Crystal record: Au3In3S3Te2Se (Cm)

This crystal was built from CuInSTe (R3m) by replacing Cu by Au, then replacing 33.3% of the Te by Se in an ordered pattern.

Structure relaxed by PBEsol in our DFT code. Relaxed separately: the hybrid HSE06 (our DFT code) and the machine-learned potential PET-OMat-S.

Computing times, on virtual CPUs of a shared AMD EPYC server
Method | k-points | One run
PBEsol (our DFT code) | 5×5×5 | 2.9 min on 1 CPU
r2SCAN (our DFT code) | 5×5×5 | 2.1 min on 1 CPU
HSE06 (our DFT code) | 5×5×5 | 2 min on 8 CPUs
PET-OMat-S | n/a | under 1 s on 1 CPU
One run is the wall time to compute the 12-atom cell from scratch, at fixed geometry with those k-points, plus any analysis of its bands, orbitals and charges, which differs between methods.

The formation energy's elemental references include the S8 molecule. HSE06 tends to make a metal's bands too wide and its moments too large, so a GGA is often nearer to measurement. The density of states is a broadened average over interpolated bands, and can be 20% or more from the value at the Fermi level itself. A review of the runs doubts the volume per atom, density of states and formation energy from r2SCAN (our DFT code) and HSE06 (our DFT code), as this method may have relaxed the cell to another structure than the given one.

The crystal is monoclinic (Cm). Its primitive cell in extended XYZ format, in Å:
12
Lattice="2.1302 1.2299 6.7999 -6.4977 -3.7514 0.0452 6.4932 -3.7436 -0.0226" pbc="T T T"
S 0.026 -2.527 4.282
S 2.15 -6.207 4.282
S 4.352 -2.483 4.327
Au -0.031 -7.424 0.044
Au 2.031 -3.823 0.472
Au -2.119 -3.807 0.044
In -0.03 -5.012 3.433
In 2.201 -1.252 3.497
In 4.342 -4.96 3.497
Se -0.078 -5.04 0.823
Te 2.146 -1.233 0.72
Te -2.162 -1.274 0.743

Formation energy (eV/atom): PBEsol gives −0.186, HSE06 gives −0.274, PET-OMat-S gives −0.236
Volume per atom (Å³): PBEsol gives 27.65, HSE06 gives 29.81, PET-OMat-S gives 29.34
Density of states within 0.4 eV of E_F (states/eV per atom): PBEsol gives 0.31, HSE06 gives 0.18

It has no band gap in PBEsol. It has none in HSE06 either. GAM in the program VASP disagrees on the volume per atom, giving 32.07 Å³.

At 0 K, PBEsol finds a vibration that is very soft or unstable, though r2SCAN in our DFT code finds no imaginary vibration at the zone centre.